Relaxed structures: SnS2

Biaxial strain was applied to SnS2 in the (0001) plane. Positive strain is tensile. The atoms and the rest of the lattice relaxed, so that the only stress is the imposed one.

SnS2 (P-3m1), +0.5% biaxial strain in the (0001) plane, relaxed in PBE+D3(BJ) (Quantum ESPRESSO):
{"group": "P-3m1", "cell": {"a": 3.686, "c": 5.758}, "sites": [["S", "2d", "1/3", "2/3", 0.2556], ["Sn", "1a", 0, 0, 0]]}

SnS2 (P-3m1), +0.5% biaxial strain in the (0001) plane, relaxed in PBE+D3 (VASP):
{"group": "P-3m1", "cell": {"a": 3.697, "c": 5.949}, "sites": [["S", "2d", "1/3", "2/3", 0.2476], ["Sn", "1a", 0, 0, 0]]}

SnS2 (P-3m1), +1% biaxial strain in the (0001) plane, relaxed in PBE+D3(BJ) (Quantum ESPRESSO):
{"group": "P-3m1", "cell": {"a": 3.704, "c": 5.725}, "sites": [["S", "2d", "1/3", "2/3", 0.2559], ["Sn", "1a", 0, 0, 0]]}

SnS2 (P-3m1), +1% biaxial strain in the (0001) plane, relaxed in PBE+D3 (VASP):
{"group": "P-3m1", "cell": {"a": 3.716, "c": 5.929}, "sites": [["S", "2d", "1/3", "2/3", 0.2473], ["Sn", "1a", 0, 0, 0]]}

SnS2 (P-3m1), +1% biaxial strain in the (0001) plane, relaxed in r2SCAN+D3(BJ) (VASP):
{"group": "P-3m1", "cell": {"a": 3.69, "c": 5.909}, "sites": [["S", "2d", "1/3", "2/3", 0.2452], ["Sn", "1a", 0, 0, 0]]}

SnS2 (P-3m1), +1% biaxial strain in the (0001) plane, other dimensions held, relaxed in PBE+D3(BJ) (Quantum ESPRESSO):
{"group": "P-3m1", "cell": {"a": 3.704, "c": 5.781}, "sites": [["S", "2d", "1/3", "2/3", 0.2537], ["Sn", "1a", 0, 0, 0]]}

SnS2 (P-3m1), +1% biaxial strain in the (0001) plane, other dimensions held, relaxed in PBE+D3 (VASP):
{"group": "P-3m1", "cell": {"a": 3.716, "c": 5.979}, "sites": [["S", "2d", "1/3", "2/3", 0.2455], ["Sn", "1a", 0, 0, 0]]}
